Relaxed structures: RbAg3Br6

One point defect at a time was put into RbAg3Br6: Br vacancy (site 1 of 6); Br vacancy (site 6 of 6); Ag vacancy (site 1 of 3). The perfect cell has 30 atoms. Its lattice was held, and the atoms relaxed.

RbAg3Br6 (P1), relaxed in PBEsol:
30
Lattice="-4.9904 6.4993 0.1025 -6.5847 -4.629 6.3061 10.0877 2.7018 5.8812" pbc="T T T"
Ag -3.493 1.555 1.684
Br 1.586 1.152 2.897
Br 0.456 6.219 2.942
Br -1.775 -0.557 3.015
Br -3.223 3.599 3.16
Ag -3.232 -2.306 4.445
Ag -1.001 4.47 4.371
Ag 2.531 6.335 4.403
Ag 0.3 -0.442 4.477
Br 6.501 2.462 5.722
Br -0.72 2.185 5.898
Rb 3.083 2.375 5.998
Br 4.482 5.931 5.964
Br -7.941 1.908 6.074
Br -2.739 5.653 6.14
Br -4.969 -1.123 6.214
Rb -4.138 2.098 6.174
Br 1.15 5.143 6.205
Br -1.081 -1.634 6.278
Rb -11.359 1.821 6.349
Br -8.302 -1.911 6.454
Ag -0.626 3.979 7.741
Ag -2.856 -2.797 7.814
Br 4.453 3.577 8.954
Br 4.635 -0.475 9.115
Br 1.092 1.867 9.072
Br -2.768 3.3 9.13
Br -2.586 -0.752 9.291
Ag -0.365 0.118 10.502
Ag 3.167 1.983 10.534

A neutral Br vacancy (site 1 of 6) in RbAg3Br6 (P1), 30-atom cell, spin-polarized, relaxed in PBEsol:
29
Lattice="-4.9904 6.4993 0.1025 -6.5847 -4.629 6.3061 10.0877 2.7018 5.8812" pbc="T T T"
Ag -3.439 1.635 1.589
Br 0.337 6.398 3.047
Br -1.76 -0.689 3.087
Br 1.611 1.098 3.063
Br -3.072 3.557 3.233
Ag -3.306 -2.414 4.264
Ag 2.444 6.508 4.443
Ag -0.869 4.37 4.519
Ag 0.309 -0.57 4.602
Br 6.686 2.597 5.5
Br 4.607 6.247 5.675
Rb 3.314 2.105 5.933
Br -7.94 2.02 6.049
Br -0.908 2.012 6.016
Br -4.93 -1.131 6.122
Rb -4.338 2.098 6.11
Br 1.296 4.83 6.128
Br -2.737 5.428 6.293
Rb -6.345 -4.431 6.465
Br -8.284 -1.681 6.515
Br -1.031 -1.553 6.563
Ag -0.587 3.864 7.723
Ag -2.951 -2.699 7.854
Br 4.533 3.533 8.8
Br 1.089 1.882 8.991
Br 4.403 -0.63 9.149
Br -2.842 -0.609 9.316
Ag -0.432 0.159 10.278
Ag 3.19 1.967 10.442

A neutral Br vacancy (site 6 of 6) in RbAg3Br6 (P1), 30-atom cell, relaxed in PBEsol:
29
Lattice="-4.9904 6.4993 0.1025 -6.5847 -4.629 6.3061 10.0877 2.7018 5.8812" pbc="T T T"
Rb -5.008 6.439 0.274
Ag -3.509 1.628 1.521
Br -3.082 3.803 2.851
Br 1.603 1.13 3.12
Br -1.922 -0.199 3.201
Br -5.565 1.241 3.262
Ag -1.137 5.024 4.076
Ag 0.339 -0.664 4.405
Ag 2.451 6.323 4.371
Ag -3.377 -2.246 4.451
Ag -6.823 -0.343 4.721
Br 6.421 2.468 5.604
Br -8.288 1.713 5.805
Br 0.908 4.783 5.868
Br 4.458 5.79 5.912
Br -6.032 4.306 5.984
Rb -3.429 1.781 6.188
Br -2.733 5.345 6.19
Rb 3.16 2.24 6.257
Br -4.98 -1.262 6.469
Ag -3.017 -2.927 7.618
Br 0.137 1.646 8.008
Ag -0.538 4.124 8.063
Br 4.573 0.038 8.864
Br -6.098 1.911 8.992
Br -2.678 -0.74 9.073
Br -2.802 3.479 9.32
Ag -0.521 0.076 10.182
Br 1.596 0.74 11.519

A neutral Ag vacancy (site 1 of 3) in RbAg3Br6 (P1), 30-atom cell, relaxed in PBEsol:
29
Lattice="-4.9904 6.4993 0.1025 -6.5847 -4.629 6.3061 10.0877 2.7018 5.8812" pbc="T T T"
Ag -3.494 1.493 1.633
Br 0.55 6.054 2.856
Br 1.396 1.152 3.016
Br -1.907 -0.518 3.104
Br -3.136 3.566 3.069
Ag -0.957 4.412 4.314
Ag 2.633 6.151 4.292
Ag 0.161 -0.34 4.562
Ag -3.158 -2.37 4.806
Br 6.473 2.352 5.74
Rb 3.069 2.435 5.798
Br -7.757 1.802 6.034
Br -0.883 2.254 5.981
Br 4.481 5.895 6.029
Br 1.045 5.158 6.146
Br -2.782 5.668 6.059
Rb -4.277 2.213 6.202
Br -1.201 -1.44 6.322
Br -5.034 -1.066 6.253
Rb -11.133 1.727 6.443
Ag -0.631 4.035 7.823
Br 4.4 3.59 8.869
Br 1.115 1.851 8.972
Br -2.48 -0.516 9.179
Br -2.77 3.495 9.225
Br -0.077 5.976 9.365
Ag -0.33 0.025 10.478
Ag 3.138 2.086 10.52
Br 1.751 0.607 12.082

A neutral Ag vacancy (site 1 of 3) in RbAg3Br6 (P1), 30-atom cell, relaxed in r2SCAN:
29
Lattice="-4.9618 6.5481 0.0745 -6.618 -4.7454 6.2984 10.3019 2.9016 6.1412" pbc="T T T"
Ag -3.544 1.549 1.612
Br 0.699 6.243 3.03
Br -1.863 -0.456 3.143
Br 1.391 1.289 3.095
Br -3.175 3.588 3.139
Ag -0.848 4.446 4.27
Ag 2.791 6.329 4.492
Ag 0.218 -0.301 4.611
Ag -3.121 -2.524 4.752
Rb 3.218 2.55 5.941
Br 6.648 2.56 5.987
Br -7.76 1.747 6.118
Br -0.739 2.386 6.126
Br -2.677 5.828 6.085
Br -5.022 -1.154 6.249
Br 4.685 6.13 6.206
Br -1.102 -1.627 6.264
Rb -4.128 2.094 6.341
Br 1.241 5.32 6.39
Rb -11.17 1.657 6.489
Ag -0.496 4.192 7.978
Br 4.587 3.719 9.121
Br 1.336 1.946 9.157
Br -2.401 -0.439 9.321
Br -2.651 3.628 9.374
Br 0.11 6.078 9.603
Ag -0.132 0.038 10.543
Ag 3.333 2.189 10.772
Br 1.925 0.726 12.346
